MnTi2O5 (Cmcm)

The starting structure is that of Ti3O5 (Cmcm), with the Ti on one of its sites replaced by Mn.

Method
VASP relaxed the atoms and the lattice in PBE+U, with PBE PAW potentials (O, Ti_pv, Mn_pv), a 520 eV cutoff, Gaussian smearing of 0.05 eV, U = 3.9 eV on Mn d and 7×7×2 k-points along the computed cell's own vectors. r2SCAN was run once at that geometry, with no U, from the same starting spins. The spins are collinear and spin–orbit coupling is left out, so no moment has an orbital part. An atom's moment is the part within a sphere round it, so the atoms' moments needn't add up to the cell's. In a test, such moments on V to Ni lay typically 0.2 to 0.4 μB from measured ordered moments. In a test, a search of spin orders like the one below ended with antiparallel spins for three in four known antiferromagnets, and with parallel ones for seven in eight ferromagnets.

Computing times, on virtual CPUs of a shared server
Method | k-points | Work | Runs | Total CPU time
PBE+U (VASP) | 7×7×2 | 1 cell of 16 atoms, relaxed | 5 | 70 min
r2SCAN (VASP) | 7×7×2 | 1 cell of 16 atoms, fixed geometry | 1 | 31 min
A total includes any relaxation, mostly from another method's geometry, and further runs for band edges, spin states, other properties or references, whose cells and meshes can differ.

The PBE+U formation energy is against the pure elements, each relaxed by the same method but with no U on Mn. It includes the fitted corrections of Wang et al. (2021) that the Materials Project uses: −0.687 eV for each O and −1.668 eV for each Mn. In a test on known compounds, such values lay typically 0.05 eV per atom from measured enthalpies, and over 0.18 in one case of ten. It doesn't show whether the crystal is stable against other compounds.

Structure
The crystal is orthorhombic (Cmcm). Its 16-atom cell in POSCAR format:
MnTi2O5
1.0
1.8743 -5.0069 0
1.8743 5.0069 0
0 0 10.3752
O Ti Mn
10 4 2
Direct
0.7024 0.2976 0.75
0.2976 0.7024 0.25
0.4547 0.5453 0.8906
0.5453 0.4547 0.1094
0.5453 0.4547 0.3906
0.4547 0.5453 0.6094
0.8144 0.1856 0.4421
0.1856 0.8144 0.5579
0.1856 0.8144 0.9421
0.8144 0.1856 0.0579
0.3689 0.6311 0.0668
0.6311 0.3689 0.9332
0.6311 0.3689 0.5668
0.3689 0.6311 0.4332
0.6921 0.3079 0.25
0.3079 0.6921 0.75

Spin moments in μB, in the same order of atoms:
PBE+U: −0.03 0.03 0.00 0.00 0.00 0.00 0.02 −0.02 −0.02 0.02 0.05 −0.05 −0.05 0.05 4.57 −4.57
r2SCAN: −0.06 0.06 0.00 0.00 0.00 0.00 0.02 −0.02 −0.02 0.02 0.07 −0.07 −0.07 0.07 4.46 −4.46

Results
Net spin moment of the 16-atom cell: PBE+U gives 0.00 μB, r2SCAN gives 0.00 μB
Formation energy: PBE+U gives −3.152 eV/atom
Volume: PBE+U gives 12.17 Å³ per atom

In PBE+U the state given has antiparallel spins that cancel, and a gap at the computed k-points. Its spins started with sizes of 5 μB on Mn. The crystal was first relaxed from a start with parallel spins, and one other pattern of signs was then tried at that geometry. That lay 2 meV per atom of Mn below the first state, so it was relaxed in its turn and is the one given. The first had parallel spins, with a net moment of 10.00 μB for this cell. So small a difference leaves the true order open. The relaxation kept the symmetry of the atoms and their starting spins. Any distortions of under 0.02 Å were then averaged out.